Relaxed structures: MgGeP2

Biaxial strain was applied to MgGeP2 in the (001) plane. Positive strain is tensile. The atoms and the rest of the lattice relaxed, so that the only stress is the imposed one.

MgGeP2 (I-42d), relaxed in HSE06 (VASP):
{"group": "I-42d", "cell": {"a": 5.754, "c": 10.61}, "sites": [["Ge", "4b", 0, 0, 0.5], ["Mg", "4a", 0, 0, 0], ["P", "8d", 0.2193, 0.75, 0.625]]}

MgGeP2 (I-42d), relaxed in PBEsol+D3 (GPAW):
{"group": "I-42d", "cell": {"a": 5.733, "c": 10.484}, "sites": [["Ge", "4b", 0, 0, 0.5], ["Mg", "4a", 0, 0, 0], ["P", "8d", 0.2217, 0.75, 0.625]]}

MgGeP2 (I-42d), relaxed in SCAN (VASP):
{"group": "I-42d", "cell": {"a": 5.746, "c": 10.626}, "sites": [["Ge", "4b", 0, 0, 0.5], ["Mg", "4a", 0, 0, 0], ["P", "8d", 0.2204, 0.75, 0.625]]}

MgGeP2 (I-42d), +1% biaxial strain in the (001) plane, relaxed in HSE06 (VASP):
{"group": "I-42d", "cell": {"a": 5.811, "c": 10.466}, "sites": [["Ge", "4b", 0, 0, 0.5], ["Mg", "4a", 0, 0, 0], ["P", "8d", 0.2184, 0.75, 0.625]]}

MgGeP2 (I-42d), +1% biaxial strain in the (001) plane, relaxed in PBEsol (VASP):
{"group": "I-42d", "cell": {"a": 5.825, "c": 10.384}, "sites": [["Ge", "4b", 0, 0, 0.5], ["Mg", "4a", 0, 0, 0], ["P", "8d", 0.2189, 0.75, 0.625]]}

MgGeP2 (I-42d), +1% biaxial strain in the (001) plane, relaxed in r2SCAN (VASP):
{"group": "I-42d", "cell": {"a": 5.814, "c": 10.47}, "sites": [["Ge", "4b", 0, 0, 0.5], ["Mg", "4a", 0, 0, 0], ["P", "8d", 0.219, 0.75, 0.625]]}

MgGeP2 (I-42d), +1% biaxial strain in the (001) plane, relaxed in PBEsol+D3 (GPAW):
{"group": "I-42d", "cell": {"a": 5.79, "c": 10.319}, "sites": [["Ge", "4b", 0, 0, 0.5], ["Mg", "4a", 0, 0, 0], ["P", "8d", 0.2209, 0.75, 0.625]]}

MgGeP2 (I-42d), +1% biaxial strain in the (001) plane, relaxed in SCAN (VASP):
{"group": "I-42d", "cell": {"a": 5.803, "c": 10.478}, "sites": [["Ge", "4b", 0, 0, 0.5], ["Mg", "4a", 0, 0, 0], ["P", "8d", 0.2195, 0.75, 0.625]]}

MgGeP2 (I-42d), +2% biaxial strain in the (001) plane, relaxed in HSE06 (VASP):
{"group": "I-42d", "cell": {"a": 5.869, "c": 10.316}, "sites": [["Ge", "4b", 0, 0, 0.5], ["Mg", "4a", 0, 0, 0], ["P", "8d", 0.2175, 0.75, 0.625]]}

MgGeP2 (I-42d), +2% biaxial strain in the (001) plane, relaxed in PBEsol (VASP):
{"group": "I-42d", "cell": {"a": 5.882, "c": 10.218}, "sites": [["Ge", "4b", 0, 0, 0.5], ["Mg", "4a", 0, 0, 0], ["P", "8d", 0.218, 0.75, 0.625]]}

MgGeP2 (I-42d), +2% biaxial strain in the (001) plane, relaxed in r2SCAN (VASP):
{"group": "I-42d", "cell": {"a": 5.872, "c": 10.318}, "sites": [["Ge", "4b", 0, 0, 0.5], ["Mg", "4a", 0, 0, 0], ["P", "8d", 0.218, 0.75, 0.625]]}

MgGeP2 (I-42d), +2% biaxial strain in the (001) plane, relaxed in PBEsol+D3 (GPAW):
{"group": "I-42d", "cell": {"a": 5.847, "c": 10.145}, "sites": [["Ge", "4b", 0, 0, 0.5], ["Mg", "4a", 0, 0, 0], ["P", "8d", 0.22, 0.75, 0.625]]}

MgGeP2 (I-42d), +2% biaxial strain in the (001) plane, relaxed in SCAN (VASP):
{"group": "I-42d", "cell": {"a": 5.861, "c": 10.318}, "sites": [["Ge", "4b", 0, 0, 0.5], ["Mg", "4a", 0, 0, 0], ["P", "8d", 0.2186, 0.75, 0.625]]}

MgGeP2 (I-42d), +3% biaxial strain in the (001) plane, relaxed in HSE06 (VASP):
{"group": "I-42d", "cell": {"a": 5.926, "c": 10.161}, "sites": [["Ge", "4b", 0, 0, 0.5], ["Mg", "4a", 0, 0, 0], ["P", "8d", 0.2165, 0.75, 0.625]]}

MgGeP2 (I-42d), +3% biaxial strain in the (001) plane, relaxed in PBEsol (VASP):
{"group": "I-42d", "cell": {"a": 5.94, "c": 10.048}, "sites": [["Ge", "4b", 0, 0, 0.5], ["Mg", "4a", 0, 0, 0], ["P", "8d", 0.2171, 0.75, 0.625]]}

MgGeP2 (I-42d), +3% biaxial strain in the (001) plane, relaxed in r2SCAN (VASP):
{"group": "I-42d", "cell": {"a": 5.929, "c": 10.164}, "sites": [["Ge", "4b", 0, 0, 0.5], ["Mg", "4a", 0, 0, 0], ["P", "8d", 0.2171, 0.75, 0.625]]}

MgGeP2 (I-42d), +3% biaxial strain in the (001) plane, relaxed in PBEsol+D3 (GPAW):
{"group": "I-42d", "cell": {"a": 5.905, "c": 9.963}, "sites": [["Ge", "4b", 0, 0, 0.5], ["Mg", "4a", 0, 0, 0], ["P", "8d", 0.2191, 0.75, 0.625]]}

MgGeP2 (I-42d), +3% biaxial strain in the (001) plane, relaxed in SCAN (VASP):
{"group": "I-42d", "cell": {"a": 5.918, "c": 10.168}, "sites": [["Ge", "4b", 0, 0, 0.5], ["Mg", "4a", 0, 0, 0], ["P", "8d", 0.2175, 0.75, 0.625]]}

MgGeP2 (I-42d), +3% biaxial strain in the (001) plane, other dimensions held, relaxed in HSE06 (VASP):
{"group": "I-42d", "cell": {"a": 5.926, "c": 10.61}, "sites": [["Ge", "4b", 0, 0, 0.5], ["Mg", "4a", 0, 0, 0], ["P", "8d", 0.2162, 0.75, 0.625]]}

MgGeP2 (I-42d), +3% biaxial strain in the (001) plane, other dimensions held, relaxed in PBEsol (VASP):
{"group": "I-42d", "cell": {"a": 5.94, "c": 10.543}, "sites": [["Ge", "4b", 0, 0, 0.5], ["Mg", "4a", 0, 0, 0], ["P", "8d", 0.2167, 0.75, 0.625]]}

MgGeP2 (I-42d), +3% biaxial strain in the (001) plane, other dimensions held, relaxed in r2SCAN (VASP):
{"group": "I-42d", "cell": {"a": 5.929, "c": 10.616}, "sites": [["Ge", "4b", 0, 0, 0.5], ["Mg", "4a", 0, 0, 0], ["P", "8d", 0.2169, 0.75, 0.625]]}

MgGeP2 (I-42d), +3% biaxial strain in the (001) plane, other dimensions held, relaxed in PBEsol+D3 (GPAW):
{"group": "I-42d", "cell": {"a": 5.905, "c": 10.486}, "sites": [["Ge", "4b", 0, 0, 0.5], ["Mg", "4a", 0, 0, 0], ["P", "8d", 0.2184, 0.75, 0.625]]}

MgGeP2 (I-42d), +3% biaxial strain in the (001) plane, other dimensions held, relaxed in SCAN (VASP):
{"group": "I-42d", "cell": {"a": 5.918, "c": 10.626}, "sites": [["Ge", "4b", 0, 0, 0.5], ["Mg", "4a", 0, 0, 0], ["P", "8d", 0.2174, 0.75, 0.625]]}
